Relaxed structures: Sr2In2O5

A uniaxial stress strained Sr2In2O5 along [100]. Positive strain is tensile. The atoms and the rest of the lattice relaxed, so that the only stress is the imposed one.

Sr2In2O5 (Ima2), relaxed in PBE (CP2K):
{"group": "Ima2", "cell": {"a": 16.07, "b": 6.175, "c": 5.95}, "sites": [["In", "4a", 0, 0, 0.0025], ["In", "4b", 0.25, 0.0632, 0.0407], ["O", "4b", 0.25, 0.1173, 0.3985], ["O", "8c", 0.0171, 0.2432, 0.2568], ["O", "8c", 0.139, 0.5814, 0.4523], ["Sr", "8c", 0.108, 0.5253, 0.017]]}

Sr2In2O5 (Ima2), -0.8% uniaxial strain along [100], relaxed in r2SCAN (VASP):
{"group": "Ima2", "cell": {"a": 15.764, "b": 6.098, "c": 5.86}, "sites": [["In", "4a", 0, 0, 0.999], ["In", "4b", 0.25, 0.5643, 0.4576], ["O", "4b", 0.25, 0.6187, 0.101], ["O", "8c", 0.0167, 0.7437, 0.2451], ["O", "8c", 0.1386, 0.0797, 0.0441], ["Sr", "8c", 0.107, 0.0257, 0.485]]}

Sr2In2O5 (Ima2), -0.8% uniaxial strain along [100], relaxed in PBEsol (VASP):
{"group": "Ima2", "cell": {"a": 15.62, "b": 6.09, "c": 5.849}, "sites": [["In", "4a", 0, 0, 0.0023], ["In", "4b", 0.25, 0.0646, 0.0418], ["O", "4b", 0.25, 0.1175, 0.3992], ["O", "8c", 0.018, 0.2424, 0.2574], ["O", "8c", 0.1388, 0.5834, 0.4508], ["Sr", "8c", 0.1072, 0.5261, 0.0172]]}

Sr2In2O5 (Ima2), -0.8% uniaxial strain along [100], relaxed in PBE (CP2K):
{"group": "Ima2", "cell": {"a": 15.941, "b": 6.193, "c": 5.963}, "sites": [["In", "4a", 0, 0, 0.0028], ["In", "4b", 0.25, 0.0642, 0.0413], ["O", "4b", 0.25, 0.1181, 0.398], ["O", "8c", 0.0175, 0.2429, 0.257], ["O", "8c", 0.1391, 0.5828, 0.4511], ["Sr", "8c", 0.1079, 0.526, 0.0177]]}

Sr2In2O5 (Ima2), +0.8% uniaxial strain along [100], relaxed in r2SCAN (VASP):
{"group": "Ima2", "cell": {"a": 16.018, "b": 6.06, "c": 5.833}, "sites": [["In", "4a", 0, 0, 0.9999], ["In", "4b", 0.25, 0.5625, 0.4585], ["O", "4b", 0.25, 0.6166, 0.0994], ["O", "8c", 0.0157, 0.7445, 0.246], ["O", "8c", 0.1384, 0.0764, 0.0412], ["Sr", "8c", 0.107, 0.0242, 0.4869]]}

Sr2In2O5 (Ima2), +0.8% uniaxial strain along [100], relaxed in PBEsol (VASP):
{"group": "Ima2", "cell": {"a": 15.872, "b": 6.054, "c": 5.823}, "sites": [["In", "4a", 0, 0, 0.9985], ["In", "4b", 0.25, 0.5626, 0.4592], ["O", "4b", 0.25, 0.6156, 0.0994], ["O", "8c", 0.017, 0.7432, 0.2435], ["O", "8c", 0.1385, 0.0803, 0.0464], ["Sr", "8c", 0.1072, 0.0246, 0.4845]]}

Sr2In2O5 (Ima2), +0.8% uniaxial strain along [100], relaxed in PBE (CP2K):
{"group": "Ima2", "cell": {"a": 16.198, "b": 6.157, "c": 5.937}, "sites": [["In", "4a", 0, 0, 0.9978], ["In", "4b", 0.25, 0.5621, 0.4599], ["O", "4b", 0.25, 0.6167, 0.1011], ["O", "8c", 0.0167, 0.7436, 0.2435], ["O", "8c", 0.1389, 0.0802, 0.0464], ["Sr", "8c", 0.108, 0.0244, 0.4837]]}

Sr2In2O5 (Ima2), +1.6% uniaxial strain along [100], relaxed in r2SCAN (VASP):
{"group": "Ima2", "cell": {"a": 16.145, "b": 6.042, "c": 5.821}, "sites": [["In", "4a", 0, 0, 0.0003], ["In", "4b", 0.25, 0.5616, 0.4589], ["O", "4b", 0.25, 0.6156, 0.0986], ["O", "8c", 0.0152, 0.7449, 0.2465], ["O", "8c", 0.1383, 0.0747, 0.0396], ["Sr", "8c", 0.1071, 0.0235, 0.4879]]}

Sr2In2O5 (Ima2), +1.6% uniaxial strain along [100], relaxed in PBEsol (VASP):
{"group": "Ima2", "cell": {"a": 15.998, "b": 6.036, "c": 5.811}, "sites": [["In", "4a", 0, 0, 0.9989], ["In", "4b", 0.25, 0.5617, 0.4596], ["O", "4b", 0.25, 0.6147, 0.0986], ["O", "8c", 0.0166, 0.7436, 0.244], ["O", "8c", 0.1385, 0.0788, 0.045], ["Sr", "8c", 0.1072, 0.0239, 0.4854]]}

Sr2In2O5 (Ima2), +1.6% uniaxial strain along [100], relaxed in PBE (CP2K):
{"group": "Ima2", "cell": {"a": 16.327, "b": 6.138, "c": 5.925}, "sites": [["In", "4a", 0, 0, 0.998], ["In", "4b", 0.25, 0.561, 0.4604], ["O", "4b", 0.25, 0.616, 0.1006], ["O", "8c", 0.0164, 0.7439, 0.2438], ["O", "8c", 0.1389, 0.0789, 0.0454], ["Sr", "8c", 0.1081, 0.0236, 0.4844]]}

Sr2In2O5 (Ima2), +1.6% uniaxial strain along [100], other dimensions held, relaxed in r2SCAN (VASP):
{"group": "Ima2", "cell": {"a": 16.145, "b": 6.079, "c": 5.847}, "sites": [["In", "4a", 0, 0, 0.0001], ["In", "4b", 0.25, 0.5627, 0.4589], ["O", "4b", 0.25, 0.6167, 0.0997], ["O", "8c", 0.015, 0.7449, 0.2466], ["O", "8c", 0.1385, 0.0748, 0.0397], ["Sr", "8c", 0.107, 0.0246, 0.4874]]}

Sr2In2O5 (Ima2), +1.6% uniaxial strain along [100], other dimensions held, relaxed in PBEsol (VASP):
{"group": "Ima2", "cell": {"a": 15.998, "b": 6.072, "c": 5.836}, "sites": [["In", "4a", 0, 0, 0.9987], ["In", "4b", 0.25, 0.5629, 0.4596], ["O", "4b", 0.25, 0.6156, 0.0996], ["O", "8c", 0.0162, 0.7437, 0.2441], ["O", "8c", 0.1386, 0.0787, 0.045], ["Sr", "8c", 0.1072, 0.0251, 0.4849]]}

Sr2In2O5 (Ima2), +1.6% uniaxial strain along [100], other dimensions held, relaxed in PBE (CP2K):
{"group": "Ima2", "cell": {"a": 16.327, "b": 6.175, "c": 5.95}, "sites": [["In", "4a", 0, 0, 0.9979], ["In", "4b", 0.25, 0.5624, 0.4603], ["O", "4b", 0.25, 0.6167, 0.1013], ["O", "8c", 0.016, 0.744, 0.244], ["O", "8c", 0.139, 0.0787, 0.0453], ["Sr", "8c", 0.108, 0.0249, 0.484]]}
